Relaxed structures: Cu2HgBrCl2I

Biaxial strain was applied to Cu2HgBrCl2I in the (001) plane. Positive strain is tensile. Indices refer to the conventional cell of the ordered crystal (P1). The atoms and the rest of the lattice relaxed, so that the only stress is the imposed one.

Cu2HgBrCl2I (P1), -0.8% biaxial strain in the (001) plane, relaxed in HSE06:
7
Lattice="-0.4271 5.8833 0.0121 5.8478 0.0466 0.0052 -2.589 -2.732 -5.7803" pbc="T T T"
Cu 2.874 3.178 -5.578
Cl -1.374 -1.195 -4.328
Cl 1.68 1.602 -4.308
Cu 3.005 0.142 -3.041
I 0.967 4.521 -1.609
Br 4.377 1.37 -1.341
Hg 2.708 3.019 -0.157

Cu2HgBrCl2I (P1), -0.8% biaxial strain in the (001) plane, relaxed in PBEsol:
7
Lattice="-0.4672 5.7919 -0.0052 5.7645 0.0001 0.0014 -2.5279 -2.6514 -5.5272" pbc="T T T"
Cu 2.817 3.112 -5.372
Cl -1.361 -1.176 -4.093
Cl 1.683 1.62 -4.064
Cu 2.948 0.116 -2.925
I 0.86 4.447 -1.605
Br 4.35 1.292 -1.297
Hg 2.651 2.969 -0.194

Cu2HgBrCl2I (P1), -0.8% biaxial strain in the (001) plane, relaxed in r2SCAN:
7
Lattice="-0.4776 5.8958 0.0069 5.8487 -0.0034 0.0166 -2.5778 -2.71 -5.5628" pbc="T T T"
Cu 2.844 3.157 -5.344
Cl -1.387 -1.196 -4.119
Cl 1.67 1.627 -4.071
Cu 2.978 0.113 -2.953
I 0.881 4.536 -1.569
Br 4.403 1.298 -1.279
Hg 2.703 3.013 -0.228

Cu2HgBrCl2I (P1), +0.8% biaxial strain in the (001) plane, relaxed in HSE06:
7
Lattice="-0.434 5.9782 0.0184 5.9421 0.0473 0.0035 -2.6293 -2.781 -5.6649" pbc="T T T"
Cu 2.921 3.225 -5.443
Cl -1.409 -1.207 -4.246
Cl 1.716 1.615 -4.226
Cu 3.053 0.142 -2.989
I 1.001 4.605 -1.562
Br 4.434 1.386 -1.302
Hg 2.757 3.059 -0.171

Cu2HgBrCl2I (P1), +0.8% biaxial strain in the (001) plane, relaxed in PBEsol:
7
Lattice="-0.4748 5.8853 0.0044 5.8575 0.0001 -0.0016 -2.5658 -2.7034 -5.4079" pbc="T T T"
Cu 2.864 3.159 -5.235
Cl -1.397 -1.192 -4.003
Cl 1.721 1.631 -3.977
Cu 2.993 0.112 -2.868
I 0.889 4.529 -1.553
Br 4.412 1.305 -1.26
Hg 2.701 3.003 -0.207

Cu2HgBrCl2I (P1), +0.8% biaxial strain in the (001) plane, relaxed in r2SCAN:
7
Lattice="-0.4853 5.9909 0.0163 5.943 -0.0035 0.0124 -2.6145 -2.7621 -5.4323" pbc="T T T"
Cu 2.894 3.202 -5.188
Cl -1.421 -1.21 -4.02
Cl 1.704 1.64 -3.974
Cu 3.024 0.112 -2.894
I 0.911 4.62 -1.514
Br 4.47 1.313 -1.24
Hg 2.754 3.045 -0.254

Cu2HgBrCl2I (P1), +1.6% biaxial strain in the (001) plane, relaxed in HSE06:
7
Lattice="-0.4375 6.0256 0.0208 5.9893 0.0477 0.0022 -2.649 -2.8046 -5.6071" pbc="T T T"
Cu 2.947 3.248 -5.373
Cl -1.426 -1.212 -4.205
Cl 1.735 1.622 -4.186
Cu 3.076 0.143 -2.963
I 1.018 4.648 -1.541
Br 4.462 1.393 -1.281
Hg 2.781 3.08 -0.181

Cu2HgBrCl2I (P1), +1.6% biaxial strain in the (001) plane, relaxed in PBEsol:
7
Lattice="-0.4785 5.932 0.0086 5.904 0.0001 -0.0033 -2.5846 -2.7285 -5.347" pbc="T T T"
Cu 2.889 3.182 -5.165
Cl -1.415 -1.198 -3.958
Cl 1.74 1.638 -3.933
Cu 3.016 0.111 -2.84
I 0.904 4.571 -1.529
Br 4.441 1.311 -1.24
Hg 2.725 3.021 -0.216

Cu2HgBrCl2I (P1), +1.6% biaxial strain in the (001) plane, relaxed in r2SCAN:
7
Lattice="-0.4891 6.0384 0.0209 5.9901 -0.0035 0.0101 -2.6329 -2.7878 -5.3662" pbc="T T T"
Cu 2.92 3.223 -5.107
Cl -1.438 -1.217 -3.97
Cl 1.722 1.647 -3.926
Cu 3.047 0.111 -2.865
I 0.927 4.663 -1.487
Br 4.502 1.32 -1.22
Hg 2.778 3.061 -0.269

Cu2HgBrCl2I (P1), +1.6% biaxial strain in the (001) plane, other dimensions held, relaxed in HSE06:
7
Lattice="-0.4375 6.0256 0.0152 5.9893 0.0477 0.0044 -2.6508 -2.8003 -5.7223" pbc="T T T"
Cu 2.945 3.254 -5.493
Cl -1.444 -1.193 -4.313
Cl 1.752 1.61 -4.296
Cu 3.075 0.147 -3.019
I 1.033 4.66 -1.558
Br 4.443 1.378 -1.294
Hg 2.781 3.081 -0.176

Cu2HgBrCl2I (P1), +1.6% biaxial strain in the (001) plane, other dimensions held, relaxed in PBEsol:
7
Lattice="-0.4785 5.932 0 5.904 0.0001 0 -2.5877 -2.7208 -5.4675" pbc="T T T"
Cu 2.886 3.191 -5.294
Cl -1.436 -1.177 -4.071
Cl 1.762 1.627 -4.051
Cu 3.016 0.119 -2.897
I 0.922 4.588 -1.552
Br 4.419 1.291 -1.25
Hg 2.721 3.023 -0.209

Cu2HgBrCl2I (P1), +1.6% biaxial strain in the (001) plane, other dimensions held, relaxed in r2SCAN:
7
Lattice="-0.4891 6.0384 0.0115 5.9901 -0.0035 0.0149 -2.6376 -2.7796 -5.4981" pbc="T T T"
Cu 2.915 3.234 -5.252
Cl -1.46 -1.196 -4.093
Cl 1.747 1.636 -4.053
Cu 3.047 0.118 -2.923
I 0.942 4.677 -1.518
Br 4.477 1.302 -1.231
Hg 2.773 3.068 -0.256
